Relaxed structures: Ta2O5

In Ta2O5, one Ta atom in 8 was replaced by Ti or Zr. All runs used one cell of 28 atoms, in which the atoms and the lattice relaxed.

Ti substituting for Ta in Ta2O5 (Cmmm), 1 in 8, spin-polarized, relaxed in PBE (VASP):
28
Lattice="7.793 -0.011 -0.0006 3.8874 6.5361 -1.936 -3.8971 0.0031 7.7348" pbc="T T T"
O 7.795 3.277 -0.967
Ta 4.018 5.163 -0.984
O 5.865 5.202 -0.974
Ti 7.94 5.159 -0.971
O 9.717 5.207 -0.971
O -0.011 0.846 0.957
O 3.891 0.879 0.962
O 3.879 5.674 0.962
O 7.788 5.688 0.961
Ta -0.07 1.349 2.898
O 1.918 1.313 2.897
Ta 3.827 1.317 2.881
O 5.819 1.316 2.901
O 3.881 3.248 2.918
O 7.781 3.251 2.875
Ta 3.906 5.148 2.925
O 1.942 5.222 2.891
O 5.838 5.214 2.879
Ta 7.803 5.163 2.871
O -0.015 0.851 4.824
O 3.88 0.852 4.839
O 3.895 5.682 4.826
O 7.776 5.651 4.82
O -1.971 1.304 6.762
Ta -0.046 1.329 6.779
O 1.926 1.32 6.758
Ta 3.852 1.409 6.759
O -0.022 3.254 6.757

Zr substituting for Ta in Ta2O5 (Cmmm), 1 in 8, relaxed in PBE (VASP):
28
Lattice="7.8175 0 0 3.9087 6.5928 -1.8736 -3.9087 0.0859 7.7862" pbc="T T T"
Ta 3.909 5.212 -0.921
Zr 7.817 5.229 -0.907
O 5.806 5.156 -0.687
O 9.829 5.156 -0.687
O 0 0.834 0.965
O 3.909 0.961 0.97
O 3.909 5.822 1.075
O 7.817 5.868 1.118
Ta 0 1.418 2.894
O 1.954 1.423 2.891
Ta 3.909 1.424 2.911
O 5.863 1.423 2.891
O 7.817 3.351 2.869
O 3.909 3.362 2.968
O 1.952 5.317 3.015
Ta 3.909 5.272 2.983
O 5.865 5.317 3.015
Ta 7.817 5.264 2.981
O 0 0.971 4.83
O 3.909 0.934 4.872
O 7.817 5.758 4.946
O 3.909 5.864 4.879
O 3.909 3.293 6.741
O 0 3.356 6.717
O -1.949 1.351 6.829
O 1.949 1.351 6.829
Ta 3.909 1.447 6.791
Ta 0 1.454 6.786
